PbRuSe4 (Cmmm)

This crystal was built from PbRuO4 (Cmmm; itself made from RuO2 by substitution) by replacing O by Se.

Structure relaxed by PBEsol in the program VASP. Relaxed separately: the machine-learned potential SevenNet-l3i5.

Computing times, on virtual CPUs of a shared server
Method | k-points | One run
PBEsol (VASP) | 5×5×5 | 1.9 min on 8 CPUs
r2SCAN (VASP) | 5×5×5 | 4.2 min on 8 CPUs
SevenNet-l3i5 | n/a | under 1 s on 1 CPU
One run is the wall time to compute the 12-atom cell from scratch, at fixed geometry with those k-points, plus any analysis of its bands, orbitals and charges, which differs between methods.

A machine-learned potential finds that this structure, once disturbed, distorts and gains at least 155 meV per atom. The density of states is a broadened average over interpolated bands, and can be 20% or more from the value at the Fermi level itself.

data_PbRuSe4
_symmetry_space_group_name_H-M 'Cmmm'
_symmetry_Int_Tables_number 65
_cell_length_a 8.64
_cell_length_b 8.742
_cell_length_c 4.031
_cell_angle_alpha 90
_cell_angle_beta 90
_cell_angle_gamma 90
loop_
_atom_site_label
_atom_site_fract_x
_atom_site_fract_y
_atom_site_fract_z
Se1 0.1663 0 0.5
Se2 0 0.2793 0
Ru1 0 0 0
Pb1 0 0.5 0.5

Method | Formation energy (eV/atom) | Volume per atom (Å³) | Density of states within 0.4 eV of E_F (states/eV per atom)
PBEsol | 0.076 | 25.37 | 1.11
SevenNet-l3i5 | −0.035 | 27.04 | n/a

It has no band gap in PBEsol, and the states at the Fermi level are mainly Se p and Ru d.

At 0 K, SevenNet-l3i5 finds it unstable, with imaginary vibration at the zone centre (down to 67i cm⁻¹). In PBEsol it is unstable against its elements.